SnGeBi3SbTe8 (Cm)

This crystal was derived from SnGeBi4Te8 (Cm; itself made from GeSb2Te4 by substitution) by replacing 25% of the Bi by Sb in an ordered pattern.

Method
We optimised the atoms and lattice with plane-wave PBE+D3(BJ) in VASP, keeping the symmetry.

Computing times, on virtual CPUs of a shared server
Method | k-points | One run
PBE+D3(BJ) (VASP) | 5×3×5 | not given
HSE06@PBE (GPAW) | 3×2×3 | 13 min on 6 CPUs
One run is the wall time to compute the 14-atom cell from scratch, at fixed geometry with those k-points, plus any analysis of its bands, orbitals and charges, which differs between methods.

Spin-orbit coupling is left out of the properties listed below, though the crystal holds Bi and Te.

Structure
The crystal is monoclinic, Cm (No. 8), with a = 27.583 Å, b = 4.343 Å, c = 7.534 Å, β = 95.3°. Its sites are Ge 2a (0.3513, 0, 0.783); Sn 2a (0.8547, 0, 0.285); Te 2a (0.2985, 0, 0.443), 2a (0.2053, 0, 0.076), 2a (0.0699, 0, 0.354), 2a (0.4323, 0, 0.143), 2a (0.7986, 0, 0.922), 2a (0.7058, 0, 0.562), 2a (0.5691, 0, 0.859), 2a (0.9320, 0, 0.645); Sb 2a (0.6445, 0, 0.216); Bi 2a (0.4980, 0, 0.500), 2a (0.1433, 0, 0.714), 2a (0.9968, 0, 0.999). Sn has 6 Te at 2.98 to 3.30 Å; Ge has 6 Te at 2.82 to 3.35 Å; Bi has 6 Te at 3.06 to 3.24 Å.

Properties
Property | PBE+D3(BJ)
Band gap (eV) | 0.23
Formation energy (eV/atom) | −0.194
Volume per atom (Å³) | 32.09

The PBE+D3(BJ) gap is so narrow that the bands may be crossed or inverted.